Relaxed structures: MoReS4

Biaxial strain was applied to MoReS4 in the (100) plane. Positive strain is tensile. Indices refer to the conventional cell of the ordered crystal (Cm). On the hexagonal axes of the simpler crystal in which Mo and Re aren't told apart, (100) is of the type {0001}. The atoms and the rest of the lattice relaxed, so that the only stress is the imposed one.

MoReS4 (Cm), -0.5% biaxial strain in the (100) plane, relaxed in PBE+D3(BJ) (VASP):
{"group": "Cm", "cell": {"a": 12.195, "b": 3.103, "c": 5.433, "beta": 98.64}, "sites": [["Mo", "2a", 0.4998, 0.5, 0.0184], ["Re", "2a", 0.4993, 0, 0.4802], ["S", "2a", 0.1262, 0, 0.7101], ["S", "2a", 0.1359, 0.5, 0.212], ["S", "2a", 0.3635, 0, 0.1197], ["S", "2a", 0.3734, 0.5, 0.6257]]}

MoReS4 (Cm), +0.5% biaxial strain in the (100) plane, relaxed in PBE+D3(BJ) (VASP):
{"group": "Cm", "cell": {"a": 12.109, "b": 3.134, "c": 5.488, "beta": 98.77}, "sites": [["Mo", "2a", 0.4998, 0.5, 0.0182], ["Re", "2a", 0.4993, 0, 0.4806], ["S", "2a", 0.1259, 0, 0.7096], ["S", "2a", 0.1355, 0.5, 0.2119], ["S", "2a", 0.3639, 0, 0.1202], ["S", "2a", 0.3737, 0.5, 0.6255]]}

MoReS4 (Cm), +1% biaxial strain in the (100) plane, relaxed in PBE+D3(BJ) (VASP):
{"group": "Cm", "cell": {"a": 12.065, "b": 3.15, "c": 5.515, "beta": 98.86}, "sites": [["Mo", "2a", 0.0003, 0, 0.9818], ["Re", "2a", 0.0006, 0.5, 0.5193], ["S", "2a", 0.1262, 0, 0.3747], ["S", "2a", 0.136, 0.5, 0.8797], ["S", "2a", 0.3647, 0, 0.7881], ["S", "2a", 0.3742, 0.5, 0.2905]]}

MoReS4 (Cm), +1% biaxial strain in the (100) plane, other dimensions held, relaxed in PBE+D3(BJ) (VASP):
{"group": "Cm", "cell": {"a": 12.157, "b": 3.15, "c": 5.515, "beta": 98.79}, "sites": [["Mo", "2a", 0.0002, 0, 0.9817], ["Re", "2a", 0.0006, 0.5, 0.5194], ["S", "2a", 0.1253, 0, 0.3745], ["S", "2a", 0.1351, 0.5, 0.8793], ["S", "2a", 0.3656, 0, 0.7883], ["S", "2a", 0.3751, 0.5, 0.2908]]}
